Relaxed structures: Mo3InSe3

A uniaxial stress strained Mo3InSe3 along [11-20]. Positive strain is tensile. Indices refer to the conventional cell of the ordered crystal (P63/m). The atoms and the rest of the lattice relaxed, so that the only stress is the imposed one.

Mo3InSe3 (P63/m), relaxed in PBE (GPAW):
{"group": "P6_3/m", "cell": {"a": 9.08, "c": 4.514}, "sites": [["In", "2c", "1/3", "2/3", 0.25], ["Mo", "6h", 0.0331, 0.1832, 0.25], ["Se", "6h", 0.0674, 0.3631, 0.75]]}

Mo3InSe3 (P63/m), relaxed in LDA (CP2K):
{"group": "P6_3/m", "cell": {"a": 8.647, "c": 4.459}, "sites": [["In", "2c", "1/3", "2/3", 0.25], ["Mo", "6h", 0.0366, 0.1912, 0.25], ["Se", "6h", 0.0746, 0.3786, 0.75]]}

Mo3InSe3 (P63/m), -3% uniaxial strain along [11-20], relaxed in PBE (GPAW):
{"group": "P2_1/m", "cell": {"a": 8.809, "b": 4.521, "c": 9.108, "beta": 118.64}, "sites": [["In", "2e", 0.3267, 0.25, 0.6592], ["Mo", "2e", 0.0308, 0.25, 0.1808], ["Mo", "2e", 0.1545, 0.25, 0.9658], ["Mo", "2e", 0.1853, 0.75, 0.1463], ["Se", "2e", 0.0638, 0.75, 0.3584], ["Se", "2e", 0.3032, 0.75, 0.9297], ["Se", "2e", 0.3663, 0.25, 0.2892]]}

Mo3InSe3 (P63/m), -3% uniaxial strain along [11-20], relaxed in LDA (CP2K):
{"group": "P2_1/m", "cell": {"a": 8.385, "b": 4.47, "c": 8.653, "beta": 118.76}, "sites": [["In", "2e", 0.3269, 0.25, 0.658], ["Mo", "2e", 0.0348, 0.25, 0.1894], ["Mo", "2e", 0.1593, 0.25, 0.9622], ["Mo", "2e", 0.1941, 0.75, 0.1512], ["Se", "2e", 0.0725, 0.75, 0.3747], ["Se", "2e", 0.3112, 0.75, 0.9219], ["Se", "2e", 0.3823, 0.25, 0.2987]]}

Mo3InSe3 (P63/m), -1.5% uniaxial strain along [11-20], relaxed in PBE (GPAW):
{"group": "P2_1/m", "cell": {"a": 8.945, "b": 4.517, "c": 9.097, "beta": 119.39}, "sites": [["In", "2e", 0.33, 0.25, 0.6635], ["Mo", "2e", 0.0318, 0.25, 0.1819], ["Mo", "2e", 0.1525, 0.25, 0.9668], ["Mo", "2e", 0.1842, 0.75, 0.1485], ["Se", "2e", 0.0653, 0.75, 0.3606], ["Se", "2e", 0.2998, 0.75, 0.9319], ["Se", "2e", 0.3649, 0.25, 0.293]]}

Mo3InSe3 (P63/m), -1.5% uniaxial strain along [11-20], relaxed in LDA (CP2K):
{"group": "P2_1/m", "cell": {"a": 8.514, "b": 4.464, "c": 8.652, "beta": 119.42}, "sites": [["In", "2e", 0.3299, 0.25, 0.6625], ["Mo", "2e", 0.0357, 0.25, 0.1903], ["Mo", "2e", 0.157, 0.25, 0.963], ["Mo", "2e", 0.1927, 0.75, 0.1531], ["Se", "2e", 0.0735, 0.75, 0.3766], ["Se", "2e", 0.3077, 0.75, 0.9239], ["Se", "2e", 0.3806, 0.25, 0.3016]]}

Mo3InSe3 (P63/m), +1.5% uniaxial strain along [11-20], relaxed in PBE (GPAW):
{"group": "P2_1/m", "cell": {"a": 9.055, "b": 4.512, "c": 9.063, "beta": 118.84}, "sites": [["In", "2e", 0.332, 0.75, 0.6626], ["Mo", "2e", 0.0308, 0.75, 0.1821], ["Mo", "2e", 0.15, 0.75, 0.9653], ["Mo", "2e", 0.181, 0.25, 0.1474], ["Se", "2e", 0.0636, 0.25, 0.3613], ["Se", "2e", 0.2958, 0.25, 0.9296], ["Se", "2e", 0.3588, 0.75, 0.2908]]}

Mo3InSe3 (P63/m), +1.5% uniaxial strain along [11-20], relaxed in LDA (CP2K):
{"group": "P2_1/m", "cell": {"a": 8.634, "b": 4.454, "c": 8.641, "beta": 118.95}, "sites": [["In", "2e", 0.3332, 0.75, 0.6629], ["Mo", "2e", 0.034, 0.75, 0.1898], ["Mo", "2e", 0.1547, 0.75, 0.9623], ["Mo", "2e", 0.1889, 0.25, 0.1521], ["Se", "2e", 0.0709, 0.25, 0.3765], ["Se", "2e", 0.3046, 0.25, 0.9235], ["Se", "2e", 0.3741, 0.75, 0.2998]]}

Mo3InSe3 (P63/m), +3% uniaxial strain along [11-20], relaxed in PBE (GPAW):
{"group": "P2_1/m", "cell": {"a": 9.028, "b": 4.511, "c": 9.052, "beta": 117.69}, "sites": [["In", "2e", 0.3294, 0.75, 0.6575], ["Mo", "2e", 0.0292, 0.75, 0.1812], ["Mo", "2e", 0.1498, 0.75, 0.9632], ["Mo", "2e", 0.1791, 0.25, 0.1444], ["Se", "2e", 0.0608, 0.25, 0.3597], ["Se", "2e", 0.2954, 0.25, 0.9257], ["Se", "2e", 0.3551, 0.75, 0.2852]]}

Mo3InSe3 (P63/m), +3% uniaxial strain along [11-20], relaxed in LDA (CP2K):
{"group": "P2_1/m", "cell": {"a": 8.615, "b": 4.45, "c": 8.64, "beta": 117.88}, "sites": [["In", "2e", 0.3324, 0.75, 0.6585], ["Mo", "2e", 0.0317, 0.75, 0.1885], ["Mo", "2e", 0.1547, 0.75, 0.9609], ["Mo", "2e", 0.1867, 0.25, 0.1494], ["Se", "2e", 0.0673, 0.25, 0.3743], ["Se", "2e", 0.305, 0.25, 0.9211], ["Se", "2e", 0.3699, 0.75, 0.2951]]}

Mo3InSe3 (P63/m), +3% uniaxial strain along [11-20], other dimensions held, relaxed in PBE (GPAW):
{"group": "P2_1/m", "cell": {"a": 9.15, "b": 4.513, "c": 9.15, "beta": 118.52}, "sites": [["In", "2e", 0.3296, 0.75, 0.6609], ["Mo", "2e", 0.03, 0.75, 0.1801], ["Mo", "2e", 0.1483, 0.75, 0.9651], ["Mo", "2e", 0.1785, 0.25, 0.1452], ["Se", "2e", 0.0619, 0.25, 0.3576], ["Se", "2e", 0.2928, 0.25, 0.9293], ["Se", "2e", 0.3541, 0.75, 0.2867]]}

Mo3InSe3 (P63/m), +3% uniaxial strain along [11-20], other dimensions held, relaxed in LDA (CP2K):
{"group": "P2_1/m", "cell": {"a": 8.709, "b": 4.459, "c": 8.709, "beta": 118.52}, "sites": [["In", "2e", 0.3331, 0.75, 0.6615], ["Mo", "2e", 0.0323, 0.75, 0.1876], ["Mo", "2e", 0.1535, 0.75, 0.9626], ["Mo", "2e", 0.186, 0.25, 0.1502], ["Se", "2e", 0.0676, 0.25, 0.3726], ["Se", "2e", 0.3028, 0.25, 0.9241], ["Se", "2e", 0.3689, 0.75, 0.2965]]}
